Relaxed structures: BAlAs2

In BAlAs2, one Al atom in 9 was replaced by Be, Si or Ge. All runs used one cell of 36 atoms, in which the atoms and the lattice relaxed.

Be substituting for Al in BAlAs2 (P3m1), 1 in 9, relaxed in PBEsol (GPAW):
{"group": "R3m", "cell": {"a": 10.857, "c": 18.698}, "sites": [["Al", "3a", 0, 0, 0.1086], ["Al", "3a", 0, 0, 0.4418], ["Al", "18c", 0.0013, 0.3309, 0.7758], ["As", "3a", 0, 0, 0.3108], ["As", "3a", 0, 0, 0.6524], ["As", "3a", 0, 0, 0.9772], ["As", "9b", 0.1026, 0.2053, 0.8293], ["As", "9b", 0.1103, 0.5552, 0.8325], ["As", "9b", 0.1108, 0.2216, 0.5002], ["As", "18c", 0.0003, 0.3327, 0.9773], ["B", "9b", 0.1095, 0.2191, 0.6114], ["B", "9b", 0.1105, 0.2209, 0.9404], ["B", "9b", 0.1108, 0.5554, 0.9432], ["Be", "3a", 0, 0, 0.7758]]}

Si substituting for Al in BAlAs2 (P3m1), 1 in 9, relaxed in PBEsol (GPAW):
{"group": "R3m", "cell": {"a": 10.952, "c": 18.717}, "sites": [["Al", "3a", 0, 0, 0.1097], ["Al", "3a", 0, 0, 0.7742], ["Al", "18c", 0.0048, 0.3374, 0.7751], ["As", "3a", 0, 0, 0.3149], ["As", "3a", 0, 0, 0.6425], ["As", "3a", 0, 0, 0.9779], ["As", "9b", 0.1103, 0.2206, 0.8318], ["As", "9b", 0.1104, 0.2207, 0.1679], ["As", "9b", 0.111, 0.2221, 0.4958], ["As", "18c", 0.0015, 0.3338, 0.6439], ["B", "9b", 0.1096, 0.5548, 0.9459], ["B", "9b", 0.1104, 0.2208, 0.6082], ["B", "9b", 0.1108, 0.2217, 0.9429], ["Si", "3a", 0, 0, 0.4455]]}

Ge substituting for Al in BAlAs2 (P3m1), 1 in 9, relaxed in PBEsol (GPAW):
{"group": "R3m", "cell": {"a": 10.965, "c": 18.767}, "sites": [["Al", "3a", 0, 0, 0.1097], ["Al", "3a", 0, 0, 0.7744], ["Al", "18c", 0.0046, 0.3366, 0.7752], ["As", "3a", 0, 0, 0.3113], ["As", "3a", 0, 0, 0.6427], ["As", "3a", 0, 0, 0.9779], ["As", "9b", 0.1064, 0.5532, 0.1641], ["As", "9b", 0.1103, 0.2206, 0.832], ["As", "9b", 0.1107, 0.2214, 0.1671], ["As", "18c", 0.0011, 0.3338, 0.6441], ["B", "9b", 0.1094, 0.5547, 0.9449], ["B", "9b", 0.1109, 0.2217, 0.6089], ["B", "9b", 0.1109, 0.2218, 0.943], ["Ge", "3a", 0, 0, 0.4444]]}
